Relaxed structures: Cu2InAlO4

Biaxial strain was applied to Cu2InAlO4 in the (100) plane. Positive strain is tensile. Indices refer to the conventional cell of the ordered crystal (Imm2). On the hexagonal axes of the simpler crystal in which Al and In aren't told apart, (100) is of the type {11-20}. The atoms and the rest of the lattice relaxed, so that the only stress is the imposed one.

Cu2InAlO4 (Imm2), relaxed in PBE (VASP):
{"group": "Imm2", "cell": {"a": 3.101, "b": 23.017, "c": 5.483}, "sites": [["Al", "4d", 0, 0.1256, 0], ["Cu", "2a", 0, 0, 0.2888], ["Cu", "2b", 0, 0.5, 0.3634], ["Cu", "4d", 0, 0.2509, 0.6728], ["In", "4d", 0, 0.3753, 0.0011], ["O", "4d", 0, 0.0809, 0.2956], ["O", "4d", 0, 0.1699, 0.7035], ["O", "4d", 0, 0.3313, 0.6411], ["O", "4d", 0, 0.4185, 0.3597]]}

Cu2InAlO4 (Imm2), -1% biaxial strain in the (100) plane, relaxed in PBE (VASP):
{"group": "Imm2", "cell": {"a": 3.127, "b": 22.787, "c": 5.428}, "sites": [["Al", "4d", 0, 0.3744, 0], ["Cu", "2a", 0, 0, 0.6386], ["Cu", "2b", 0, 0.5, 0.7095], ["Cu", "4d", 0, 0.2493, 0.3269], ["In", "4d", 0, 0.1247, 0.999], ["O", "4d", 0, 0.0815, 0.6399], ["O", "4d", 0, 0.1687, 0.3596], ["O", "4d", 0, 0.3304, 0.2968], ["O", "4d", 0, 0.4189, 0.7037]]}

Cu2InAlO4 (Imm2), -0.5% biaxial strain in the (100) plane, relaxed in PBE (VASP):
{"group": "Imm2", "cell": {"a": 3.114, "b": 22.902, "c": 5.455}, "sites": [["Al", "4d", 0, 0.3744, 0], ["Cu", "2a", 0, 0, 0.3624], ["Cu", "2b", 0, 0.5, 0.2897], ["Cu", "4d", 0, 0.2492, 0.673], ["In", "4d", 0, 0.1247, 0.001], ["O", "4d", 0, 0.0815, 0.3598], ["O", "4d", 0, 0.1687, 0.6408], ["O", "4d", 0, 0.3302, 0.7034], ["O", "4d", 0, 0.419, 0.2959]]}

Cu2InAlO4 (Imm2), +0.5% biaxial strain in the (100) plane, relaxed in PBE (VASP):
{"group": "Imm2", "cell": {"a": 3.088, "b": 23.132, "c": 5.51}, "sites": [["Al", "4d", 0, 0.3743, 0], ["Cu", "2a", 0, 0, 0.6355], ["Cu", "2b", 0, 0.5, 0.712], ["Cu", "4d", 0, 0.2491, 0.3274], ["In", "4d", 0, 0.1247, 0.9989], ["O", "4d", 0, 0.0815, 0.6404], ["O", "4d", 0, 0.1686, 0.3586], ["O", "4d", 0, 0.33, 0.2964], ["O", "4d", 0, 0.4193, 0.7047]]}

Cu2InAlO4 (Imm2), +1% biaxial strain in the (100) plane, relaxed in PBE (VASP):
{"group": "Imm2", "cell": {"a": 3.076, "b": 23.247, "c": 5.538}, "sites": [["Al", "4d", 0, 0.3743, 0.9999], ["Cu", "2a", 0, 0, 0.6343], ["Cu", "2b", 0, 0.5, 0.7127], ["Cu", "4d", 0, 0.249, 0.3276], ["In", "4d", 0, 0.1247, 0.9988], ["O", "4d", 0, 0.0815, 0.6405], ["O", "4d", 0, 0.1686, 0.3584], ["O", "4d", 0, 0.3298, 0.2965], ["O", "4d", 0, 0.4194, 0.7048]]}

Cu2InAlO4 (Imm2), +1% biaxial strain in the (100) plane, other dimensions held, relaxed in PBE (VASP):
{"group": "Imm2", "cell": {"a": 3.101, "b": 23.247, "c": 5.538}, "sites": [["Al", "4d", 0, 0.1257, 0.9999], ["Cu", "2a", 0, 0, 0.7133], ["Cu", "2b", 0, 0.5, 0.6339], ["Cu", "4d", 0, 0.2509, 0.3275], ["In", "4d", 0, 0.3754, 0.9989], ["O", "4d", 0, 0.0808, 0.7046], ["O", "4d", 0, 0.1699, 0.2968], ["O", "4d", 0, 0.3313, 0.3584], ["O", "4d", 0, 0.4185, 0.6403]]}
